Relaxed structures: Rb6BiAs

Hydrostatic pressure was applied to Rb6BiAs. The atoms and the lattice relaxed at each pressure.

Rb6BiAs (P4/mmm), at 1.5 GPa, relaxed in PBE (VASP):
{"group": "P4/mmm", "cell": {"a": 6.032, "c": 8.634}, "sites": [["As", "1a", 0, 0, 0], ["Bi", "1d", 0.5, 0.5, 0.5], ["Rb", "1b", 0, 0, 0.5], ["Rb", "1c", 0.5, 0.5, 0], ["Rb", "4i", 0, 0.5, 0.2385]]}

Rb6BiAs (P4/mmm), at 3 GPa, relaxed in PBE (VASP):
{"group": "P4/mmm", "cell": {"a": 5.878, "c": 8.422}, "sites": [["As", "1a", 0, 0, 0], ["Bi", "1d", 0.5, 0.5, 0.5], ["Rb", "1b", 0, 0, 0.5], ["Rb", "1c", 0.5, 0.5, 0], ["Rb", "4i", 0, 0.5, 0.2379]]}

Rb6BiAs (P4/mmm), at 4.5 GPa, relaxed in PBE (VASP):
{"group": "P4/mmm", "cell": {"a": 5.761, "c": 8.259}, "sites": [["As", "1a", 0, 0, 0], ["Bi", "1d", 0.5, 0.5, 0.5], ["Rb", "1b", 0, 0, 0.5], ["Rb", "1c", 0.5, 0.5, 0], ["Rb", "4i", 0, 0.5, 0.2374]]}

Rb6BiAs (P4/mmm), at 6 GPa, relaxed in PBE (VASP):
{"group": "P4/mmm", "cell": {"a": 5.669, "c": 8.125}, "sites": [["As", "1a", 0, 0, 0], ["Bi", "1d", 0.5, 0.5, 0.5], ["Rb", "1b", 0, 0, 0.5], ["Rb", "1c", 0.5, 0.5, 0], ["Rb", "4i", 0, 0.5, 0.2371]]}
